Relaxed structures: In3Ga5Se5S3

Hydrostatic pressure was applied to In3Ga5Se5S3. The atoms and the lattice relaxed at each pressure.

In3Ga5Se5S3 (P3m1), at 1 GPa, relaxed in r2SCAN+D3(BJ):
{"group": "P3m1", "cell": {"a": 3.77, "c": 31.692}, "sites": [["Ga", "1a", 0, 0, 0.2076], ["Ga", "1a", 0, 0, 0.2839], ["Ga", "1b", "1/3", "2/3", 0.0375], ["Ga", "1b", "1/3", "2/3", 0.4542], ["Ga", "1b", "1/3", "2/3", 0.961], ["In", "1a", 0, 0, 0.7128], ["In", "1a", 0, 0, 0.8003], ["In", "1b", "1/3", "2/3", 0.5361], ["S", "1a", 0, 0, 0.9305], ["S", "1c", "2/3", "1/3", 0.6744], ["S", "1c", "2/3", "1/3", 0.8387], ["Se", "1a", 0, 0, 0.0734], ["Se", "1a", 0, 0, 0.418], ["Se", "1a", 0, 0, 0.58], ["Se", "1c", "2/3", "1/3", 0.1716], ["Se", "1c", "2/3", "1/3", 0.3199]]}

In3Ga5Se5S3 (P3m1), at 1 GPa, relaxed in rVV10:
{"group": "P3m1", "cell": {"a": 3.853, "c": 31.629}, "sites": [["Ga", "1a", 0, 0, 0.2067], ["Ga", "1a", 0, 0, 0.2847], ["Ga", "1b", "1/3", "2/3", 0.0379], ["Ga", "1b", "1/3", "2/3", 0.4538], ["Ga", "1b", "1/3", "2/3", 0.9598], ["In", "1a", 0, 0, 0.7121], ["In", "1a", 0, 0, 0.8011], ["In", "1b", "1/3", "2/3", 0.5373], ["S", "1a", 0, 0, 0.9288], ["S", "1c", "2/3", "1/3", 0.6732], ["S", "1c", "2/3", "1/3", 0.8399], ["Se", "1a", 0, 0, 0.0747], ["Se", "1a", 0, 0, 0.4167], ["Se", "1a", 0, 0, 0.582], ["Se", "1c", "2/3", "1/3", 0.1698], ["Se", "1c", "2/3", "1/3", 0.3216]]}

In3Ga5Se5S3 (P3m1), at 1 GPa, relaxed in HSE06+D3(BJ):
{"group": "P3m1", "cell": {"a": 3.741, "c": 31.047}, "sites": [["Ga", "1a", 0, 0, 0.207], ["Ga", "1a", 0, 0, 0.285], ["Ga", "1b", "1/3", "2/3", 0.0383], ["Ga", "1b", "1/3", "2/3", 0.4538], ["Ga", "1b", "1/3", "2/3", 0.9601], ["In", "1a", 0, 0, 0.7117], ["In", "1a", 0, 0, 0.8004], ["In", "1b", "1/3", "2/3", 0.537], ["S", "1a", 0, 0, 0.929], ["S", "1c", "2/3", "1/3", 0.6726], ["S", "1c", "2/3", "1/3", 0.8394], ["Se", "1a", 0, 0, 0.0751], ["Se", "1a", 0, 0, 0.4168], ["Se", "1a", 0, 0, 0.5817], ["Se", "1c", "2/3", "1/3", 0.1702], ["Se", "1c", "2/3", "1/3", 0.3218]]}

In3Ga5Se5S3 (P3m1), at 2 GPa, relaxed in r2SCAN+D3(BJ):
{"group": "P3m1", "cell": {"a": 3.75, "c": 31.237}, "sites": [["Ga", "1a", 0, 0, 0.2071], ["Ga", "1a", 0, 0, 0.2843], ["Ga", "1b", "1/3", "2/3", 0.0379], ["Ga", "1b", "1/3", "2/3", 0.4536], ["Ga", "1b", "1/3", "2/3", 0.9606], ["In", "1a", 0, 0, 0.7125], ["In", "1a", 0, 0, 0.8008], ["In", "1b", "1/3", "2/3", 0.5364], ["S", "1a", 0, 0, 0.9296], ["S", "1c", "2/3", "1/3", 0.6733], ["S", "1c", "2/3", "1/3", 0.84], ["Se", "1a", 0, 0, 0.0744], ["Se", "1a", 0, 0, 0.4169], ["Se", "1a", 0, 0, 0.5811], ["Se", "1c", "2/3", "1/3", 0.1706], ["Se", "1c", "2/3", "1/3", 0.3209]]}

In3Ga5Se5S3 (P3m1), at 2 GPa, relaxed in rVV10:
{"group": "P3m1", "cell": {"a": 3.829, "c": 31.239}, "sites": [["Ga", "1a", 0, 0, 0.2064], ["Ga", "1a", 0, 0, 0.2849], ["Ga", "1b", "1/3", "2/3", 0.0382], ["Ga", "1b", "1/3", "2/3", 0.4534], ["Ga", "1b", "1/3", "2/3", 0.9595], ["In", "1a", 0, 0, 0.7119], ["In", "1a", 0, 0, 0.8015], ["In", "1b", "1/3", "2/3", 0.5375], ["S", "1a", 0, 0, 0.9281], ["S", "1c", "2/3", "1/3", 0.6722], ["S", "1c", "2/3", "1/3", 0.841], ["Se", "1a", 0, 0, 0.0755], ["Se", "1a", 0, 0, 0.4157], ["Se", "1a", 0, 0, 0.5828], ["Se", "1c", "2/3", "1/3", 0.1689], ["Se", "1c", "2/3", "1/3", 0.3224]]}

In3Ga5Se5S3 (P3m1), at 2 GPa, relaxed in HSE06+D3(BJ):
{"group": "P3m1", "cell": {"a": 3.722, "c": 30.691}, "sites": [["Ga", "1a", 0, 0, 0.2067], ["Ga", "1a", 0, 0, 0.2852], ["Ga", "1b", "1/3", "2/3", 0.0386], ["Ga", "1b", "1/3", "2/3", 0.4533], ["Ga", "1b", "1/3", "2/3", 0.9599], ["In", "1a", 0, 0, 0.7115], ["In", "1a", 0, 0, 0.8008], ["In", "1b", "1/3", "2/3", 0.5371], ["S", "1a", 0, 0, 0.9283], ["S", "1c", "2/3", "1/3", 0.6718], ["S", "1c", "2/3", "1/3", 0.8404], ["Se", "1a", 0, 0, 0.0759], ["Se", "1a", 0, 0, 0.4159], ["Se", "1a", 0, 0, 0.5825], ["Se", "1c", "2/3", "1/3", 0.1694], ["Se", "1c", "2/3", "1/3", 0.3226]]}

In3Ga5Se5S3 (P3m1), at 3 GPa, relaxed in r2SCAN+D3(BJ):
{"group": "P3m1", "cell": {"a": 3.731, "c": 30.9}, "sites": [["Ga", "1a", 0, 0, 0.2068], ["Ga", "1a", 0, 0, 0.2845], ["Ga", "1b", "1/3", "2/3", 0.0383], ["Ga", "1b", "1/3", "2/3", 0.4532], ["Ga", "1b", "1/3", "2/3", 0.9604], ["In", "1a", 0, 0, 0.7123], ["In", "1a", 0, 0, 0.8011], ["In", "1b", "1/3", "2/3", 0.5365], ["S", "1a", 0, 0, 0.9291], ["S", "1c", "2/3", "1/3", 0.6725], ["S", "1c", "2/3", "1/3", 0.8409], ["Se", "1a", 0, 0, 0.0752], ["Se", "1a", 0, 0, 0.416], ["Se", "1a", 0, 0, 0.5818], ["Se", "1c", "2/3", "1/3", 0.1698], ["Se", "1c", "2/3", "1/3", 0.3216]]}

In3Ga5Se5S3 (P3m1), at 3 GPa, relaxed in rVV10:
{"group": "P3m1", "cell": {"a": 3.807, "c": 30.937}, "sites": [["Ga", "1a", 0, 0, 0.2062], ["Ga", "1a", 0, 0, 0.2851], ["Ga", "1b", "1/3", "2/3", 0.0385], ["Ga", "1b", "1/3", "2/3", 0.453], ["Ga", "1b", "1/3", "2/3", 0.9594], ["In", "1a", 0, 0, 0.7117], ["In", "1a", 0, 0, 0.8018], ["In", "1b", "1/3", "2/3", 0.5375], ["S", "1a", 0, 0, 0.9276], ["S", "1c", "2/3", "1/3", 0.6715], ["S", "1c", "2/3", "1/3", 0.8418], ["Se", "1a", 0, 0, 0.0762], ["Se", "1a", 0, 0, 0.415], ["Se", "1a", 0, 0, 0.5835], ["Se", "1c", "2/3", "1/3", 0.1683], ["Se", "1c", "2/3", "1/3", 0.323]]}

In3Ga5Se5S3 (P3m1), at 3 GPa, relaxed in HSE06+D3(BJ):
{"group": "P3m1", "cell": {"a": 3.703, "c": 30.4}, "sites": [["Ga", "1a", 0, 0, 0.2064], ["Ga", "1a", 0, 0, 0.2854], ["Ga", "1b", "1/3", "2/3", 0.0389], ["Ga", "1b", "1/3", "2/3", 0.453], ["Ga", "1b", "1/3", "2/3", 0.9597], ["In", "1a", 0, 0, 0.7114], ["In", "1a", 0, 0, 0.8011], ["In", "1b", "1/3", "2/3", 0.5372], ["S", "1a", 0, 0, 0.9278], ["S", "1c", "2/3", "1/3", 0.6711], ["S", "1c", "2/3", "1/3", 0.8413], ["Se", "1a", 0, 0, 0.0766], ["Se", "1a", 0, 0, 0.4151], ["Se", "1a", 0, 0, 0.5832], ["Se", "1c", "2/3", "1/3", 0.1687], ["Se", "1c", "2/3", "1/3", 0.3232]]}

In3Ga5Se5S3 (P3m1), at 4 GPa, relaxed in r2SCAN+D3(BJ):
{"group": "P3m1", "cell": {"a": 3.714, "c": 30.624}, "sites": [["Ga", "1a", 0, 0, 0.2066], ["Ga", "1a", 0, 0, 0.2847], ["Ga", "1b", "1/3", "2/3", 0.0385], ["Ga", "1b", "1/3", "2/3", 0.4529], ["Ga", "1b", "1/3", "2/3", 0.9603], ["In", "1a", 0, 0, 0.7121], ["In", "1a", 0, 0, 0.8014], ["In", "1b", "1/3", "2/3", 0.5365], ["S", "1a", 0, 0, 0.9286], ["S", "1c", "2/3", "1/3", 0.6718], ["S", "1c", "2/3", "1/3", 0.8416], ["Se", "1a", 0, 0, 0.0759], ["Se", "1a", 0, 0, 0.4153], ["Se", "1a", 0, 0, 0.5825], ["Se", "1c", "2/3", "1/3", 0.1692], ["Se", "1c", "2/3", "1/3", 0.3221]]}

In3Ga5Se5S3 (P3m1), at 4 GPa, relaxed in rVV10:
{"group": "P3m1", "cell": {"a": 3.786, "c": 30.688}, "sites": [["Ga", "1a", 0, 0, 0.206], ["Ga", "1a", 0, 0, 0.2852], ["Ga", "1b", "1/3", "2/3", 0.0386], ["Ga", "1b", "1/3", "2/3", 0.4528], ["Ga", "1b", "1/3", "2/3", 0.9593], ["In", "1a", 0, 0, 0.7116], ["In", "1a", 0, 0, 0.802], ["In", "1b", "1/3", "2/3", 0.5375], ["S", "1a", 0, 0, 0.9272], ["S", "1c", "2/3", "1/3", 0.6709], ["S", "1c", "2/3", "1/3", 0.8425], ["Se", "1a", 0, 0, 0.0768], ["Se", "1a", 0, 0, 0.4144], ["Se", "1a", 0, 0, 0.584], ["Se", "1c", "2/3", "1/3", 0.1677], ["Se", "1c", "2/3", "1/3", 0.3235]]}

In3Ga5Se5S3 (P3m1), at 4 GPa, relaxed in HSE06+D3(BJ):
{"group": "P3m1", "cell": {"a": 3.686, "c": 30.17}, "sites": [["Ga", "1a", 0, 0, 0.2062], ["Ga", "1a", 0, 0, 0.2855], ["Ga", "1b", "1/3", "2/3", 0.039], ["Ga", "1b", "1/3", "2/3", 0.4527], ["Ga", "1b", "1/3", "2/3", 0.9595], ["In", "1a", 0, 0, 0.7113], ["In", "1a", 0, 0, 0.8014], ["In", "1b", "1/3", "2/3", 0.5373], ["S", "1a", 0, 0, 0.9273], ["S", "1c", "2/3", "1/3", 0.6705], ["S", "1c", "2/3", "1/3", 0.8421], ["Se", "1a", 0, 0, 0.0771], ["Se", "1a", 0, 0, 0.4145], ["Se", "1a", 0, 0, 0.5838], ["Se", "1c", "2/3", "1/3", 0.1681], ["Se", "1c", "2/3", "1/3", 0.3237]]}
